Triclinic Sb4O7 from first principles

This crystal was modelled from Bi4O7 (P-1) by replacing Bi by Sb.

Our DFT code relaxed the cell in r2SCAN, with our DFT code's soft PAW datasets, plane waves to 500 eV, Gaussian smearing of 0.02 eV. A copy was also relaxed with the hybrid HSE06 (our DFT code) and PBEsol (our DFT code).

Computing times, on virtual CPUs of a shared AMD EPYC server
Method | k-points | One run
r2SCAN (our DFT code) | 3×3×3 | 68 s on 1 CPU
PBEsol (our DFT code) | 3×3×3 | 51 s on 1 CPU
r2SCAN+D3(BJ)-ATM (our DFT code) | 3×3×3 | 39 s on 1 CPU
r2SCAN-L (VASP) | 3×3×3 | not given
DD-r2SCANH (VASP) | 2×2×2 | not given
HSE06 (our DFT code) | 3×3×3 | 78 s on 2 CPUs
One run is the wall time to compute the 22-atom cell from scratch, at fixed geometry with those k-points, plus any analysis of its bands, orbitals and charges, which differs between methods. One run of DD-r2SCANH (VASP) leaves out the run for its permittivity. Semilocal runs correct the energies, forces and stresses of HSE06 (our DFT code) for a coarse k-mesh, and a single run's time leaves them out.

An atom moved by 1.0 Å as the cell relaxed, so its bonds may not be those that it was built with. Spin-orbit coupling is left out of the properties listed below, though the crystal holds Sb. The HSE06 k-mesh is coarse, which can put its gap about 0.05 eV off.

Property | r2SCAN | HSE06 | PBEsol
Band gap (eV) | 3.03 | 3.84 | 2.41
Formation energy (eV/atom) | −1.411 | −1.265 | −1.345
Volume per atom (Å³) | 14.88 | 15.10 | 14.57
Mean static permittivity | n/a | n/a | 30.4
Bulk modulus (GPa) | n/a | 45 | 52
Harmonic-mean electron mass (m_e) | 0.849 | n/a | 0.877

In r2SCAN the gap is indirect; the valence edge is mainly O p and Sb s.

At 0 K, r2SCAN finds no imaginary vibration at the zone centre.

data_Sb4O7
_symmetry_space_group_name_H-M 'P-1'
_symmetry_Int_Tables_number 2
_cell_length_a 6.633
_cell_length_b 7.396
_cell_length_c 7.426
_cell_angle_alpha 68.1
_cell_angle_beta 75.58
_cell_angle_gamma 85.13
loop_
_atom_site_label
_atom_site_fract_x
_atom_site_fract_y
_atom_site_fract_z
O1 0.8867 0.2359 0.0585
O2 0.2098 0.5182 0.7477
O3 0.0994 0.1506 0.7121
O4 0.2076 0.3699 0.1483
O5 0.2808 0.0237 0.0477
O6 0.5187 0.295 0.5861
O7 0.4812 0.1152 0.3236
Sb1 0 0 0
Sb2 0 0.5 0
Sb3 0.2445 0.399 0.5354
Sb4 0.7141 0.1411 0.4437
Sb5 0.4547 0.2385 0.0292